Relaxed structures from a DFT study of Ti on Ge's site in GeO2 (P42/mnm)

They can include metastable forms and reference structures, such as a clean host or a free molecule. Learned potentials proposed many of the starting structures, and made any amorphous part.

A periodic cell (Ge31O64Ti), relaxed in r2SCAN:
96
Lattice="0 8.8233 -5.7402 8.8233 0 -5.7402 -8.8233 0 -5.7402" pbc="T T T"
O 0.876 7.946 -15.742
O -1.349 7.477 -14.353
O 0.856 3.551 -12.917
O -0.858 5.273 -12.917
Ge -2.205 6.62 -12.915
Ge 2.208 6.615 -12.915
O -3.553 7.966 -12.917
O 0.861 7.963 -12.907
O 5.272 7.968 -12.917
O -1.351 3.065 -11.482
Ge -0.002 4.411 -11.482
O -3.065 5.76 -11.482
O 1.349 5.755 -11.482
O -5.761 7.475 -11.482
O -1.347 7.478 -11.482
O 3.068 7.475 -11.482
O 0.861 7.963 -10.056
O -0.877 0.879 -10.002
Ge -2.215 2.215 -10.039
Ge 2.218 2.22 -10.043
O -3.556 3.557 -10.047
O 0.855 3.551 -10.047
O 5.268 3.555 -10.045
O -5.268 5.27 -10.047
O -0.858 5.273 -10.047
O 3.554 5.271 -10.046
Ge -6.609 6.61 -10.039
Ge -2.205 6.62 -10.048
Ge 2.208 6.616 -10.05
Ge 6.604 6.606 -10.044
O -3.553 7.966 -10.047
O 5.272 7.968 -10.047
Ge -0.001 0.001 -8.592
O 1.348 1.348 -8.613
O -3.077 1.356 -8.606
O 5.747 1.356 -8.618
O -5.757 3.068 -8.617
O -1.356 3.078 -8.606
O 3.066 3.068 -8.607
O 7.467 3.077 -8.618
Ge -4.412 4.413 -8.61
Ge -0.001 4.412 -8.611
Ge 4.411 4.413 -8.613
O -7.469 5.747 -8.606
O 1.355 5.747 -8.618
O -3.066 5.758 -8.616
O 5.757 5.758 -8.607
O -5.748 7.47 -8.606
O -1.349 7.476 -8.61
O 3.075 7.47 -8.618
O -5.273 0.858 -7.177
O -0.862 0.863 -7.168
O 3.551 0.859 -7.176
Ge -6.605 2.22 -7.18
Ge -2.209 2.209 -7.174
Ge 2.204 2.205 -7.176
Ge 6.608 2.215 -7.184
O -3.555 3.554 -7.178
O 0.857 3.552 -7.176
O 5.267 3.556 -7.176
O -5.27 5.271 -7.178
O -0.856 5.275 -7.177
O 3.556 5.27 -7.176
Ge -2.219 6.606 -7.178
Ge 2.213 6.61 -7.184
O 0.876 7.947 -7.221
Ge -4.414 -0.001 -5.742
Ge -0.001 0.001 -5.742
Ge 4.413 0.003 -5.742
O -3.07 1.35 -5.742
O 1.347 1.347 -5.741
O -7.444 1.38 -5.742
O 5.759 1.351 -5.742
O -5.747 3.079 -5.741
O -1.35 3.071 -5.742
O 3.063 3.066 -5.742
Ge -4.412 4.413 -5.742
Ge 0.001 4.414 -5.742
Ge 4.411 4.412 -5.742
O -3.078 5.746 -5.741
O 1.351 5.759 -5.742
O -1.38 7.446 -5.741
O -5.273 0.858 -4.307
O -0.862 0.863 -4.316
O 3.551 0.859 -4.307
Ge -2.209 2.21 -4.31
Ge 2.204 2.205 -4.308
O 0.857 3.552 -4.307
O -0.857 5.274 -4.306
Ge -4.412 0.001 -2.871
Ge -0.001 0.001 -2.89
Ge 4.411 0.001 -2.872
O 1.348 1.348 -2.87
Ge -0.001 4.412 -2.871
O -0.877 0.878 -1.481
Ti 0 0.002 0

A periodic cell (Ge31O64Ti, charge +2), relaxed in r2SCAN:
96
Lattice="0 8.8233 -5.7402 8.8233 0 -5.7402 -8.8233 0 -5.7402" pbc="T T T"
O 1.053 8.301 -15.899
O 1.312 5.844 -14.409
O -1.286 7.46 -14.391
O 0.872 3.496 -12.921
O -0.835 5.259 -12.924
Ge -2.179 6.632 -12.922
Ge 2.195 6.631 -12.93
O 5.288 7.948 -12.912
O -3.529 7.991 -12.928
O 0.857 7.99 -12.932
O 2.952 2.94 -11.47
O -1.333 3.045 -11.487
Ge -4.404 4.44 -11.502
Ge 0.011 4.4 -11.482
Ge 4.391 4.411 -11.481
O 1.344 5.746 -11.501
O -3.047 5.768 -11.497
O -5.713 7.469 -11.5
O -1.324 7.471 -11.49
O 3.071 7.459 -11.496
Ge 4.412 8.812 -11.484
O 1.4 0.714 -10.957
O 0.848 3.473 -10.058
O 5.219 3.541 -10.051
O -3.544 3.574 -10.071
O 3.517 5.24 -10.06
O -5.237 5.257 -10.053
O -0.847 5.251 -10.051
Ge -6.49 6.576 -10.073
Ge -2.184 6.617 -10.061
Ge 2.202 6.609 -10.062
O 0.876 7.96 -10.078
O -0.941 0.867 -9.962
Ge -2.252 2.245 -10.03
Ge 6.565 6.566 -10.03
O -3.533 7.957 -10.042
O 5.276 7.957 -10.045
Ge 2.242 2.176 -9.928
O -5.713 3.09 -8.695
Ge 0.028 8.796 -8.665
O -3.113 1.379 -8.599
O 5.77 1.363 -8.608
O -1.368 3.077 -8.595
O 3.067 3.077 -8.568
O 7.447 3.116 -8.632
Ge -4.378 4.421 -8.619
Ge 0.005 4.398 -8.609
Ge 4.387 4.431 -8.611
O -3.065 5.743 -8.633
O 1.338 5.756 -8.627
O 5.747 5.761 -8.592
O -5.739 7.473 -8.62
O -1.349 7.471 -8.612
O 3.058 7.475 -8.624
Ge 4.405 8.816 -8.616
Ge -0.05 0.086 -8.543
O 1.325 1.379 -8.521
Ge -6.501 2.287 -7.314
O -5.317 0.848 -7.158
O 3.571 0.86 -7.168
Ge -2.229 2.22 -7.164
Ge 6.573 2.283 -7.201
O -3.606 3.532 -7.164
O 0.871 3.581 -7.158
O 5.251 3.575 -7.181
O -5.32 5.221 -7.191
O -0.862 5.273 -7.179
O 3.529 5.283 -7.176
Ge -2.236 6.56 -7.204
Ge 2.173 6.647 -7.189
O 0.816 7.98 -7.197
O -0.904 0.871 -7.135
Ge 2.221 2.223 -7.133
Ti 8.472 0.053 -5.838
O 5.824 1.308 -5.757
O -3.104 5.734 -5.75
Ge -4.384 0.003 -5.729
Ge -0.003 0.007 -5.74
O -3.077 1.358 -5.735
O 1.341 1.351 -5.738
O -1.362 3.08 -5.741
O 3.082 3.077 -5.735
Ge -0.007 4.424 -5.741
O 1.321 5.834 -5.714
O -1.404 7.389 -5.732
O -5.208 0.877 -4.264
O -0.847 0.867 -4.315
O 3.561 0.858 -4.318
Ge -2.207 2.215 -4.311
Ge 2.207 2.203 -4.343
O 0.871 3.571 -4.308
O -0.882 5.268 -4.318
Ge -4.37 0.001 -2.856
O 1.38 1.35 -2.877
Ge -0.007 4.421 -2.891
O -0.85 0.969 -1.574

A periodic cell (Ge31O64Ti, charge -1, atomic moments summing to 0.9 μB), relaxed in r2SCAN:
96
Lattice="0 8.8233 -5.7402 8.8233 0 -5.7402 -8.8233 0 -5.7402" pbc="T T T"
O 0.889 7.932 -15.694
O -1.356 7.467 -14.342
O 0.857 3.551 -12.918
O -0.859 5.269 -12.913
Ge -2.205 6.616 -12.917
Ge 2.207 6.616 -12.913
O -3.553 7.962 -12.913
O 0.861 7.961 -12.901
O 5.272 7.966 -12.918
O -1.352 3.067 -11.481
Ge -0.003 4.401 -11.481
O -3.064 5.757 -11.482
O 1.35 5.751 -11.481
O -5.756 7.471 -11.481
O -1.349 7.474 -11.481
O 3.072 7.474 -11.481
Ge -4.421 8.819 -11.481
O 0.861 7.961 -10.062
O -0.888 0.889 -9.954
Ge -2.197 2.197 -10.033
Ge 2.214 2.213 -10.047
O -3.551 3.55 -10.046
O 0.857 3.55 -10.044
O 5.27 3.553 -10.046
O -5.27 5.271 -10.047
O -0.859 5.269 -10.049
O 3.555 5.27 -10.046
Ge -6.626 6.625 -10.033
Ge -2.205 6.616 -10.046
Ge 2.207 6.616 -10.049
Ge 6.611 6.609 -10.047
O -3.554 7.962 -10.049
O 5.272 7.965 -10.044
Ge 0 0 -8.604
O -3.09 1.36 -8.593
O 1.358 1.355 -8.602
O 5.733 1.361 -8.629
O -5.754 3.069 -8.613
O -1.362 3.091 -8.593
O 3.069 3.069 -8.61
O 7.461 3.091 -8.629
Ge -4.411 4.411 -8.612
Ge 0.001 4.411 -8.611
Ge 4.412 4.411 -8.61
O -7.46 5.73 -8.593
O 1.364 5.73 -8.629
O -3.068 5.753 -8.613
O 5.756 5.753 -8.61
O -5.731 7.461 -8.593
O -1.357 7.467 -8.62
O 3.091 7.461 -8.628
Ge 0.001 8.822 -8.618
Ge 4.412 8.822 -8.611
O 0.889 7.932 -7.269
O -5.27 0.857 -7.178
O -0.86 0.861 -7.16
O 3.555 0.86 -7.173
Ge -6.608 2.213 -7.175
Ge -2.206 2.206 -7.173
Ge 2.207 2.205 -7.176
Ge 6.626 2.197 -7.188
O -3.554 3.552 -7.177
O 0.861 3.552 -7.173
O 5.272 3.55 -7.176
O -5.268 5.269 -7.176
O -0.855 5.272 -7.179
O 3.553 5.271 -7.176
Ge -2.212 6.609 -7.175
Ge 2.198 6.625 -7.188
Ge 0.001 -0.001 -5.741
Ge 4.422 0.003 -5.741
O -3.071 1.347 -5.741
O 1.351 1.348 -5.741
O -7.425 1.395 -5.741
O 5.757 1.351 -5.741
O -5.739 3.084 -5.741
O -1.349 3.072 -5.741
O 3.066 3.065 -5.741
Ge -4.411 4.411 -5.741
Ge 0.004 4.421 -5.741
Ge 4.412 4.411 -5.741
O -3.083 5.738 -5.741
O 1.354 5.754 -5.741
O -1.397 7.426 -5.741
O -5.27 0.856 -4.304
O -0.86 0.861 -4.322
O 3.555 0.86 -4.309
Ge -2.206 2.206 -4.31
Ge 2.207 2.205 -4.306
O 0.86 3.552 -4.309
O -0.855 5.271 -4.304
Ge -4.411 -0.001 -2.871
O 1.358 1.355 -2.88
Ge 0 4.411 -2.871
O -0.888 0.889 -1.528
Ti 0.001 0 -0.001

A periodic cell (Ge77O156Ti), relaxed in r2SCAN:
234
Lattice="0 13.235 2.8701 -13.235 0 2.8701 8.8233 4.4117 11.4803" pbc="T T T"
Ti 0 0 0
O -5.271 0.859 1.435
Ge -2.214 2.214 1.443
O -0.859 5.271 1.435
O -0.874 0.875 1.477
O -7.476 1.349 2.87
O 1.349 1.349 2.867
O -11.856 1.378 2.87
O -3.076 1.355 2.877
O -10.153 3.082 2.87
O -5.759 3.065 2.871
O -1.356 3.076 2.877
Ge -8.816 4.418 2.87
Ge -4.413 4.414 2.871
Ge -0.002 4.413 2.872
O -7.474 5.761 2.87
O -3.064 5.759 2.871
O 1.348 5.759 2.87
O -5.761 7.474 2.87
O -1.349 7.477 2.87
Ge -4.419 8.817 2.87
Ge 0.001 8.823 2.87
O -3.082 10.153 2.87
O -1.379 11.857 2.87
O -9.681 0.859 4.305
Ge -11.013 2.222 4.307
Ge -6.618 2.206 4.306
Ge -2.208 2.208 4.309
Ge 2.204 2.204 4.305
O -12.377 3.554 4.306
O -7.961 3.557 4.307
O -3.555 3.555 4.307
O 0.858 3.553 4.305
O -9.678 5.275 4.307
O -5.271 5.272 4.305
O -0.857 5.273 4.307
Ge -11.028 6.617 4.305
Ge -6.618 6.618 4.307
Ge -2.206 6.618 4.306
Ge 2.206 6.618 4.305
O -7.964 7.964 4.305
O -3.557 7.961 4.308
O 0.859 7.965 4.305
O -9.679 9.679 4.305
O -5.275 9.678 4.307
O -0.858 9.681 4.306
Ge -6.618 11.028 4.305
Ge -2.222 11.014 4.307
O -3.555 12.377 4.306
O 0.874 12.361 4.347
O -10.167 3.068 5.744
O -5.759 3.064 5.741
O -1.348 3.066 5.742
O 3.065 3.063 5.739
Ge -8.82 4.415 5.741
Ge -4.412 4.412 5.739
Ge 0 4.412 5.74
O -7.475 5.761 5.741
O -3.064 5.759 5.741
O 1.347 5.76 5.74
O -10.171 7.477 5.741
O -5.761 7.475 5.741
O -1.348 7.477 5.741
O 3.064 7.476 5.74
Ge -8.821 8.821 5.741
Ge -4.415 8.82 5.741
Ge 0.001 8.822 5.741
O -11.887 10.173 5.74
O -7.477 10.171 5.741
O -3.068 10.167 5.745
O 1.355 10.159 5.746
O -10.174 11.888 5.74
O -5.759 11.887 5.74
O -1.349 11.886 5.737
Ge -8.823 13.234 5.74
Ge -4.413 13.236 5.742
Ge 0 13.236 5.759
Ge -6.618 2.206 7.176
Ge -2.206 2.206 7.175
O -7.964 3.554 7.176
O -3.553 3.553 7.173
O 0.859 3.554 7.175
O 5.27 3.554 7.175
O -9.681 5.271 7.175
O -5.271 5.271 7.173
O -0.858 5.271 7.175
O 3.551 5.269 7.174
Ge -6.618 6.618 7.177
Ge -2.205 6.618 7.175
Ge 2.205 6.617 7.175
O -7.964 7.964 7.176
O -3.554 7.964 7.176
O 0.856 7.962 7.177
O -9.679 9.679 7.175
O -5.271 9.682 7.176
O -0.858 9.682 7.176
O 3.554 9.681 7.176
Ge -11.021 11.021 7.182
Ge -6.617 11.029 7.176
Ge -2.204 11.031 7.176
Ge 2.207 11.028 7.177
O -7.965 12.376 7.175
O -3.553 12.377 7.176
O 0.859 12.376 7.187
O -5.273 14.092 7.177
O -0.86 14.095 7.186
O -5.759 3.064 8.609
O -1.346 3.064 8.608
O 3.065 3.064 8.61
Ge -8.823 4.412 8.61
Ge -4.411 4.411 8.603
Ge 0.001 4.412 8.609
Ge 4.41 4.413 8.609
O -7.477 5.76 8.609
O -3.064 5.759 8.608
O 1.348 5.759 8.61
O 5.748 5.767 8.604
O -5.76 7.478 8.609
O -1.348 7.476 8.611
O 3.064 7.476 8.61
Ge -8.822 8.822 8.611
Ge -4.411 8.824 8.61
Ge 0 8.823 8.611
Ge 4.411 8.825 8.609
O -7.476 10.171 8.611
O -3.063 10.171 8.609
O 1.348 10.169 8.611
O -10.16 11.88 8.616
O -5.76 11.888 8.61
O -1.348 11.888 8.612
O 3.065 11.887 8.611
Ge -8.822 13.234 8.611
Ge -4.412 13.235 8.611
Ge -0.001 13.235 8.617
Ge 4.412 13.235 8.611
O -7.477 14.583 8.611
O -3.066 14.583 8.612
O 1.347 14.583 8.611
O -3.552 3.552 10.034
O 0.862 3.555 10.043
O -5.271 5.271 10.034
O -0.858 5.27 10.045
O 3.553 5.27 10.045
Ge -6.619 6.619 10.043
Ge -2.208 6.616 10.045
Ge 2.206 6.618 10.045
Ge 6.61 6.626 10.039
O -7.966 7.966 10.044
O -3.554 7.964 10.045
O 0.859 7.965 10.045
O 5.267 7.968 10.045
O -5.268 9.685 10.044
O -0.857 9.683 10.045
O 3.553 9.682 10.045
Ge -6.617 11.03 10.045
Ge -2.206 11.029 10.045
Ge 2.206 11.029 10.044
O -7.962 12.378 10.047
O -3.554 12.376 10.045
O 0.859 12.376 10.048
O 5.269 12.376 10.045
O -9.682 14.093 10.045
O -5.271 14.093 10.046
O -0.859 14.094 10.048
O 3.552 14.093 10.045
Ge 2.206 15.441 10.045
Ge -4.412 4.411 11.462
Ge 0.002 4.41 11.479
Ge 4.411 4.413 11.481
O -3.062 5.761 11.483
O 1.347 5.76 11.48
O 5.762 5.759 11.481
O -5.767 7.488 11.474
O -1.343 7.48 11.476
O 3.066 7.476 11.48
O 7.476 7.473 11.481
Ge -4.412 8.825 11.479
Ge 0.004 8.827 11.479
Ge 4.409 8.826 11.48
O -7.476 10.171 11.48
O -3.064 10.169 11.48
O 1.349 10.172 11.479
O 5.759 10.169 11.48
O -5.759 11.887 11.481
O -1.348 11.888 11.48
O 3.064 11.886 11.479
Ge -4.412 13.234 11.48
Ge 0 13.235 11.481
Ge 4.409 13.232 11.479
O -7.476 14.583 11.482
O -3.064 14.581 11.479
O 1.347 14.583 11.479
O 5.755 14.579 11.476
O -5.286 5.286 12.874
O -0.857 5.27 12.914
Ge -2.189 6.633 12.913
Ge 2.206 6.619 12.915
O -3.553 7.965 12.915
O 0.863 7.969 12.913
O 5.267 7.968 12.916
O -5.27 9.682 12.915
O -0.855 9.686 12.913
O 3.553 9.683 12.916
Ge -6.618 11.029 12.915
Ge -2.206 11.029 12.915
Ge 2.207 11.029 12.914
Ge 6.617 11.03 12.915
O -3.555 12.374 12.914
O 0.86 12.375 12.915
O 5.266 12.372 12.913
O -5.27 14.094 12.915
O -0.856 14.091 12.914
O 3.549 14.09 12.913
O 7.966 14.093 12.914
Ge -6.616 15.443 12.916
Ge -2.203 15.439 12.912
Ge 2.206 15.441 12.915
Ge 6.602 15.425 12.914
O 5.269 16.788 12.915
Ge -4.41 13.234 14.349
Ge 0.002 13.233 14.349
O -3.056 14.571 14.343
O -1.336 16.292 14.344
Ge -4.413 8.823 14.351
O -3.063 10.17 14.35
O -5.759 11.888 14.35
O -1.347 11.888 14.35
O 1.347 14.582 14.35
O -5.761 16.298 14.353
O 3.065 16.298 14.351
O -3.538 16.772 15.744
O -3.553 12.376 15.785
Ge -2.198 15.433 15.778
O 0.859 16.788 15.785

A periodic cell (Ge77O156Ti, charge -1, atomic moments summing to 0.9 μB), relaxed in r2SCAN:
234
Lattice="0 13.235 2.8701 -13.235 0 2.8701 8.8233 4.4117 11.4803" pbc="T T T"
Ti 0 0 0
O -5.273 0.858 1.435
Ge -2.197 2.197 1.446
O -0.858 5.273 1.435
O -0.881 0.881 1.51
O -7.478 1.349 2.871
O -11.843 1.391 2.87
O -3.088 1.363 2.886
O 1.358 1.358 2.875
O -10.145 3.09 2.87
O -5.758 3.064 2.871
O -1.363 3.088 2.886
Ge -8.816 4.419 2.87
Ge -4.409 4.41 2.87
Ge -0.004 4.414 2.873
O -7.473 5.761 2.87
O -3.063 5.758 2.871
O 1.348 5.759 2.87
O -5.761 7.474 2.87
O -1.349 7.478 2.871
Ge -4.419 8.816 2.87
Ge 0.003 8.828 2.87
O -3.09 10.145 2.87
O -1.392 11.844 2.871
O -9.675 0.862 4.309
Ge -11.014 2.222 4.305
Ge -6.619 2.206 4.307
Ge -2.207 2.206 4.311
Ge 2.207 2.207 4.305
O -12.375 3.56 4.31
O -7.956 3.561 4.308
O -3.556 3.556 4.309
O 0.86 3.558 4.307
O -9.675 5.28 4.307
O -5.272 5.272 4.303
O -0.856 5.278 4.309
Ge -11.03 6.618 4.305
Ge -6.62 6.62 4.306
Ge -2.206 6.619 4.306
Ge 2.204 6.619 4.305
O -7.967 7.967 4.306
O -3.561 7.956 4.308
O 0.857 7.963 4.305
O -9.685 9.684 4.304
O -5.28 9.675 4.307
O -0.861 9.675 4.309
Ge -6.618 11.029 4.305
Ge -2.222 11.014 4.306
O -3.561 12.374 4.311
O 0.881 12.354 4.38
O -10.162 3.074 5.744
O -5.759 3.064 5.742
O -1.348 3.068 5.744
O 3.066 3.066 5.739
Ge -8.821 4.416 5.741
Ge -4.414 4.414 5.738
Ge 0.001 4.414 5.741
O -7.477 5.762 5.741
O -3.064 5.759 5.741
O 1.347 5.761 5.74
O -10.173 7.48 5.74
O -5.762 7.477 5.741
O -1.349 7.478 5.742
O 3.063 7.477 5.74
Ge -8.83 8.83 5.74
Ge -4.417 8.821 5.741
Ge 0.003 8.822 5.743
O -11.891 10.175 5.739
O -7.48 10.173 5.741
O -3.073 10.162 5.744
O -10.176 11.892 5.739
O -5.76 11.887 5.741
O -1.359 11.877 5.745
Ge -8.828 13.233 5.739
Ge -4.414 13.239 5.744
O 1.363 10.147 5.755
Ge 0 13.235 5.756
Ge -6.619 2.206 7.177
Ge -2.206 2.206 7.175
O -7.963 3.556 7.176
O -3.553 3.553 7.169
O 0.861 3.554 7.174
O 5.267 3.553 7.173
O -9.682 5.275 7.175
O -5.273 5.273 7.168
O -0.857 5.273 7.175
O 3.547 5.268 7.172
Ge -6.621 6.621 7.175
Ge -2.206 6.619 7.177
Ge 2.205 6.617 7.175
O -7.969 7.968 7.174
O -3.556 7.963 7.176
O 0.856 7.958 7.179
O -9.685 9.685 7.176
O -5.274 9.682 7.175
O -0.859 9.679 7.178
O 3.555 9.68 7.181
Ge -11.038 11.038 7.184
Ge -6.62 11.031 7.175
Ge -2.207 11.028 7.176
Ge 2.206 11.028 7.181
O -7.964 12.378 7.175
O -3.558 12.376 7.178
O 0.86 12.375 7.197
O -5.278 14.091 7.18
O -0.86 14.095 7.197
O -5.76 3.063 8.608
O -1.343 3.064 8.606
O 3.066 3.063 8.608
Ge -8.824 4.413 8.609
Ge -4.412 4.412 8.599
Ge 0.002 4.412 8.609
Ge 4.411 4.414 8.608
O -7.48 5.762 8.606
O -3.063 5.76 8.607
O 1.349 5.759 8.61
O 5.736 5.774 8.596
O -5.762 7.481 8.606
O -1.346 7.478 8.611
O 3.066 7.474 8.61
Ge -8.828 8.827 8.61
Ge -4.413 8.825 8.609
Ge 0.001 8.822 8.612
Ge 4.416 8.82 8.611
O -7.478 10.172 8.611
O -3.066 10.169 8.61
O 1.35 10.166 8.615
O -10.148 11.873 8.625
O -5.76 11.888 8.61
O -1.349 11.887 8.614
O 3.069 11.885 8.615
Ge -8.823 13.232 8.613
Ge -4.414 13.235 8.612
Ge 0 13.234 8.621
Ge 4.412 13.234 8.612
O -7.478 14.584 8.613
O -3.068 14.583 8.615
O 1.348 14.584 8.613
O -3.552 3.552 10.024
O 0.866 3.556 10.041
O -5.271 5.272 10.023
O -0.854 5.271 10.043
O 3.552 5.269 10.046
Ge -6.618 6.619 10.04
Ge -2.205 6.619 10.045
Ge 2.208 6.616 10.045
Ge 6.627 6.609 10.037
O -7.967 7.967 10.04
O -3.553 7.968 10.043
O 0.863 7.964 10.046
O 5.274 7.961 10.045
O -5.267 9.689 10.041
O -0.856 9.684 10.045
O 3.557 9.678 10.047
Ge -6.617 11.03 10.045
Ge -2.206 11.028 10.044
Ge 2.21 11.026 10.046
O -7.958 12.379 10.049
O -3.554 12.374 10.045
O 5.27 12.372 10.046
O -9.679 14.094 10.048
O -5.272 14.092 10.046
O 3.551 14.091 10.045
Ge 2.207 15.441 10.043
O 0.862 12.374 10.052
O -0.858 14.094 10.052
Ge -4.412 4.411 11.464
Ge 0.002 4.408 11.477
Ge 4.416 4.414 11.481
O -3.053 5.769 11.475
O 1.348 5.759 11.48
O 5.764 5.755 11.482
O -5.775 7.5 11.466
O -1.338 7.485 11.476
O 3.068 7.474 11.48
O 7.48 7.471 11.481
Ge -4.415 8.824 11.478
Ge 0.005 8.826 11.479
Ge 4.418 8.817 11.48
O -7.474 10.17 11.48
O -3.063 10.169 11.478
O 1.351 10.17 11.48
O 5.762 10.167 11.48
O -5.759 11.886 11.48
O -1.348 11.888 11.479
O 3.065 11.885 11.48
Ge -4.412 13.233 11.48
Ge 0.002 13.233 11.483
Ge 4.409 13.23 11.48
O -7.478 14.581 11.482
O -3.064 14.579 11.476
O 1.347 14.583 11.479
O 5.75 14.573 11.477
O -5.292 5.292 12.841
O -0.851 5.273 12.91
Ge -2.19 6.633 12.915
Ge 2.207 6.617 12.916
O -3.551 7.971 12.911
O 0.869 7.972 12.913
O 5.273 7.962 12.917
O -5.269 9.684 12.916
O -0.851 9.691 12.912
O 3.556 9.68 12.915
Ge -6.616 11.028 12.916
Ge -2.206 11.027 12.914
Ge 2.209 11.027 12.914
Ge 6.618 11.029 12.916
O -3.556 12.369 12.912
O 0.861 12.374 12.918
O 5.263 12.366 12.914
O -5.271 14.089 12.913
O -0.856 14.091 12.912
O 3.544 14.085 12.912
O 7.963 14.087 12.911
Ge -6.619 15.44 12.916
Ge -2.205 15.44 12.909
Ge 2.207 15.44 12.914
Ge 6.602 15.425 12.916
O 5.263 16.785 12.912
O -3.063 10.169 14.35
O -1.348 11.889 14.349
Ge -4.408 13.233 14.348
O -3.048 14.559 14.335
O 1.346 14.583 14.349
O -5.77 16.288 14.346
O -1.324 16.284 14.335
Ge -4.414 8.819 14.351
O -5.759 11.887 14.35
Ge -0.002 13.237 14.351
O 3.066 16.298 14.35
O -3.531 16.765 15.71
O -3.553 12.374 15.786
Ge -2.215 15.45 15.775
O 0.861 16.788 15.785

A periodic cell (Ge31O64Ti), relaxed in HSE06:
96
Lattice="0 8.8233 -5.7402 8.8233 0 -5.7402 -8.8233 0 -5.7402" pbc="T T T"
O 0.868 7.955 -15.747
O -1.355 7.471 -14.354
O 0.852 3.556 -12.917
O -0.854 5.268 -12.916
Ge -2.205 6.62 -12.915
Ge 2.208 6.616 -12.916
O -3.558 7.971 -12.916
O 0.854 7.969 -12.909
O 5.267 7.972 -12.917
O -1.353 3.057 -11.482
Ge -0.001 4.411 -11.482
O -3.06 5.764 -11.482
O 1.354 5.762 -11.481
O -5.769 7.472 -11.482
O -1.353 7.473 -11.482
O 3.061 7.47 -11.482
Ge 2.218 2.22 -10.051
O 0.854 7.969 -10.054
O -0.87 0.87 -10.007
Ge -2.213 2.214 -10.038
O -3.56 3.56 -10.047
O 0.851 3.555 -10.046
O 5.265 3.559 -10.045
O -5.265 5.266 -10.047
O -0.854 5.268 -10.048
O 3.558 5.267 -10.044
Ge -6.611 6.612 -10.038
Ge -2.205 6.62 -10.048
Ge 2.207 6.616 -10.046
Ge 6.604 6.606 -10.05
O -3.558 7.97 -10.048
O 5.268 7.972 -10.046
Ge -0.001 0.001 -8.594
O -3.072 1.359 -8.606
O 1.354 1.355 -8.614
O 5.751 1.359 -8.617
O -5.764 3.062 -8.613
O -1.36 3.073 -8.606
O 3.059 3.062 -8.61
O 7.465 3.073 -8.617
Ge -4.412 4.413 -8.611
Ge -0.001 4.413 -8.612
Ge 4.411 4.413 -8.613
O -7.465 5.753 -8.606
O -3.061 5.763 -8.613
O 1.358 5.752 -8.617
O 5.762 5.763 -8.61
O -5.753 7.466 -8.606
O -1.355 7.471 -8.61
O 3.071 7.466 -8.617
O -5.269 0.853 -7.177
O -0.855 0.856 -7.169
O 3.557 0.855 -7.176
Ge -6.606 2.219 -7.173
Ge -2.209 2.209 -7.177
Ge 2.204 2.205 -7.175
Ge 6.611 2.213 -7.187
O -3.559 3.559 -7.179
O 0.853 3.558 -7.176
O 5.264 3.56 -7.176
O -5.265 5.266 -7.179
O -0.852 5.27 -7.177
O 3.559 5.266 -7.176
Ge -2.219 6.606 -7.174
Ge 2.212 6.612 -7.187
O 0.868 7.955 -7.217
Ge -4.414 0.001 -5.741
Ge 0 0.001 -5.741
Ge 4.412 0.001 -5.742
O -7.447 1.377 -5.742
O -3.062 1.356 -5.741
O 1.351 1.352 -5.742
O 5.767 1.353 -5.742
O -5.747 3.078 -5.742
O -1.356 3.063 -5.741
O 3.06 3.062 -5.741
Ge -4.412 4.413 -5.741
Ge 0 4.414 -5.742
Ge 4.411 4.413 -5.742
O -3.077 5.748 -5.742
O 1.352 5.768 -5.742
O -1.378 7.447 -5.742
O -5.269 0.853 -4.306
O -0.855 0.856 -4.315
O 3.557 0.855 -4.307
Ge -2.209 2.209 -4.306
Ge 2.204 2.205 -4.309
O 0.853 3.558 -4.307
O -0.852 5.27 -4.307
Ge -4.412 0.001 -2.872
Ge 0 0.001 -2.889
Ge 4.411 0.001 -2.871
O 1.354 1.355 -2.869
Ge -0.001 4.413 -2.872
O -0.87 0.87 -1.477
Ti 0 0.001 -0.001
